Relaxed structures: Au12Ge

The amount of Cu in Au12Ge was varied, by putting it in place of one Au atom in cells of 26 and 13 atoms. In each cell the atoms and the lattice relaxed.

Cu substituting for Au in Au12Ge (Im-3), 4.17% Cu, relaxed in r2SCAN:
26
Lattice="7.7093 0.0149 0 0 0 -7.7548 0.0149 7.6925 0" pbc="T T T"
Au 7.68 2.386 -6.356
Au 5.27 3.833 -6.368
Au 2.43 3.823 -6.312
Au 7.698 5.275 -6.332
Au 1.454 0.076 -5.338
Au 3.947 1.448 -5.34
Au 3.847 6.242 -5.303
Au 6.324 7.653 -5.342
Au 6.289 2.38 -3.877
Au 1.433 2.51 -3.877
Ge 3.857 3.838 -3.877
Au 6.263 5.203 -3.877
Au 1.423 5.345 -3.877
Au 3.847 6.242 -2.451
Au 1.454 0.076 -2.416
Au 3.947 1.448 -2.415
Au 6.324 7.653 -2.412
Au 7.68 2.386 -1.399
Au 2.43 3.823 -1.443
Au 5.27 3.833 -1.387
Au 7.698 5.275 -1.423
Ge 7.622 0.028 0
Au 2.588 1.384 0
Cu 5.352 1.494 0
Au 2.344 6.273 0
Au 5.211 6.459 0

Cu substituting for Au in Au12Ge (Im-3), 4.17% Cu, relaxed in PBEsol:
26
Lattice="7.6383 0.0038 0 0 0 -7.6693 0.0038 7.6242 0" pbc="T T T"
Au 7.61 2.363 -6.277
Au 5.221 3.784 -6.287
Au 7.621 5.235 -6.257
Au 2.399 3.796 -6.235
Au 1.432 0.041 -5.282
Au 3.887 1.431 -5.287
Au 6.242 7.606 -5.293
Au 3.812 6.181 -5.25
Au 1.432 2.442 -3.835
Au 6.221 2.378 -3.835
Ge 3.823 3.797 -3.835
Au 6.193 5.187 -3.835
Au 1.414 5.261 -3.835
Au 1.432 0.041 -2.387
Au 3.887 1.431 -2.382
Au 3.812 6.181 -2.42
Au 6.242 7.606 -2.377
Au 7.61 2.363 -1.392
Au 2.399 3.796 -1.435
Au 5.221 3.784 -1.382
Au 7.621 5.235 -1.413
Ge 7.585 0.032 0
Au 2.504 1.387 0
Cu 5.283 1.452 0
Au 2.34 6.214 0
Au 5.199 6.339 0

Cu substituting for Au in Au12Ge (Im-3), 4.17% Cu, relaxed in HSE06:
26
Lattice="7.7231 0.0041 0 0 0 -7.7474 0.0041 7.7033 0" pbc="T T T"
Au 7.695 2.39 -6.345
Au 2.436 3.832 -6.297
Au 5.278 3.825 -6.349
Au 7.71 5.286 -6.325
Au 6.313 7.698 -5.353
Au 1.438 0.029 -5.336
Au 3.917 1.444 -5.33
Au 3.86 6.253 -5.298
Au 6.281 2.417 -3.874
Au 1.442 2.46 -3.874
Ge 3.865 3.847 -3.874
Au 1.433 5.298 -3.874
Au 6.267 5.252 -3.874
Au 1.438 0.029 -2.412
Au 3.917 1.444 -2.418
Au 3.86 6.253 -2.449
Au 6.313 7.698 -2.395
Au 2.436 3.832 -1.451
Au 7.695 2.39 -1.402
Au 5.278 3.825 -1.399
Au 7.71 5.286 -1.423
Ge 7.682 0.02 0
Au 2.519 1.396 0
Cu 5.332 1.461 0
Au 2.378 6.28 0
Au 5.265 6.405 0

Cu substituting for Au in Au12Ge (Im-3), 8.33% Cu, relaxed in r2SCAN:
13
Lattice="-3.8597 3.8117 3.87 3.8597 -3.8117 3.87 3.8538 3.806 -3.87" pbc="T T T"
Au 2.451 3.748 -1.455
Au 2.504 1.331 0
Cu 5.314 1.504 0
Au -0.046 2.334 1.399
Au 2.451 3.748 1.455
Au 0.075 5.219 1.486
Au 3.935 1.408 2.384
Au 3.814 -1.478 2.471
Au 1.452 0.027 2.478
Au -1.503 2.365 3.87
Au 1.327 2.613 3.87
Ge 3.749 3.797 3.87
Au 1.452 0.027 5.262

Cu substituting for Au in Au12Ge (Im-3), 8.33% Cu, relaxed in PBEsol:
13
Lattice="-3.8148 3.7956 3.8182 3.8148 -3.7956 3.8182 3.8082 3.7892 -3.8182" pbc="T T T"
Au 2.4 3.78 -1.451
Ge 7.576 0.006 0
Au 2.439 1.38 0
Cu 5.248 1.434 0
Au -0.028 2.338 1.391
Au 2.4 3.78 1.451
Au 0.035 5.207 1.455
Au 3.787 -1.457 2.427
Au 1.418 -0.021 2.434
Au 3.85 1.411 2.363
Au -1.461 2.393 3.818
Au 1.391 2.497 3.818
Au 1.418 -0.021 5.202

Cu substituting for Au in Au12Ge (Im-3), 8.33% Cu, relaxed in HSE06:
13
Lattice="-3.8591 3.8348 3.8554 3.8591 -3.8348 3.8554 3.8538 3.8297 -3.8554" pbc="T T T"
Au 2.438 3.825 -1.469
Ge 7.671 0.007 0
Au 2.464 1.402 0
Cu 5.302 1.439 0
Au -0.026 2.37 1.402
Au 2.438 3.825 1.469
Au 0.032 5.255 1.459
Au 3.891 1.42 2.397
Au 3.833 -1.465 2.453
Au 1.428 -0.023 2.454
Au -1.477 2.425 3.855
Au 1.413 2.516 3.855
Au 1.428 -0.023 5.257
